Tetragonal TiCuGa2 from first principles

TiCuGa2 was built from TaCuGa2 (P4/mmm) by replacing Ta by Ti.

We optimised the atoms and lattice with plane-wave r2SCAN in our DFT code, keeping the symmetry. For comparison we relaxed it with the hybrid HSE06 (our DFT code).

Computing times, on virtual CPUs of a shared AMD EPYC server
Method | k-points | One run
r2SCAN (our DFT code) | 10×10×10 | 26 s on 1 CPU
r2SCAN+D3(BJ)-ATM (our DFT code) | 10×10×10 | 24 s on 1 CPU
r2SCAN-L (VASP) | 10×10×10 | not given
HSE06 (our DFT code) | 8×8×8 | 61 s on 2 CPUs
PBEsol+DMFT (w2dynamics) | 16×16×16 | not given
One run is the wall time to compute the 4-atom cell from scratch, at fixed geometry with those k-points, plus any analysis of its bands, orbitals and charges, which differs between methods. DMFT's k-points and times are for primitive cells, which can have fewer atoms, and one run covers its bands and all the iterations of its loop.

The plasma energy is the unscreened one, from the bands' slopes on the Fermi surface, which was sampled on a fine grid of its own, and not on the k-mesh. It is not the plasmon's energy, which is shifted by transitions between bands. Among metals that have been measured, Drude fits to optical data mostly come within 10% of such values for simple and noble metals. They are up to about 40% lower for transition metals and their compounds, and lower still for strongly correlated ones. The mean over directions is a root mean square. The resistivity is only the part that phonons cause in a perfect, ordered crystal, by the Boltzmann equation with harmonic phonons and no thermal expansion. In tests, half of 74 compounds measured 1.1 to 2 times r2SCAN's value, or 1.2 to 2.1 times PBEsol's, in part from their defects. A quarter measured more, carbides often several times as much, and a few about a third less than was computed. The mean over directions is the inverse of the mean conductivity, and is near a polycrystal's value. HSE06 tends to make a metal's bands too wide and its moments too large, so a GGA is often nearer to measurement.

Formation energy (eV/atom): r2SCAN gives −0.404, HSE06 gives −0.411
Volume per atom (Å³): r2SCAN gives 14.25, HSE06 gives 14.44
Resistivity from phonons at 300 K (mean over directions), in μΩ cm: r2SCAN gives 12.7
Drude plasma energy (mean over directions), in eV: r2SCAN gives 4.71

It has no band gap in r2SCAN, and the states at the Fermi level are mainly Ti d. It has none in HSE06 either. Local-orbital BLYP in the program SIESTA disagrees on the formation energy, giving −0.240 eV/atom. Dynamical mean-field theory (PBEsol+DMFT in w2dynamics; U = 3.7 eV and J = 0.57 eV on Ti d) describes the paramagnet at 600 K. Such results depend on U and J. The paramagnet is a Fermi liquid. It has a mass enhancement of 1.1 and no large unscreened d moment.

At 0 K, r2SCAN finds no imaginary vibration in a supercell of 144 atoms.

The crystal is tetragonal (P4/mmm). Its primitive cell in JSON:
{"lattice_angstrom": [[3.9011, 0.0, 0.0], [0.0, 3.9011, 0.0], [0.0, 0.0, 3.7463]], "species": ["Cu", "Ga", "Ga", "Ti"], "fractional": [[0.5, 0.5, 0.0], [0.0, 0.5, 0.5], [0.5, 0.0, 0.5], [0.0, 0.0, 0.0]]}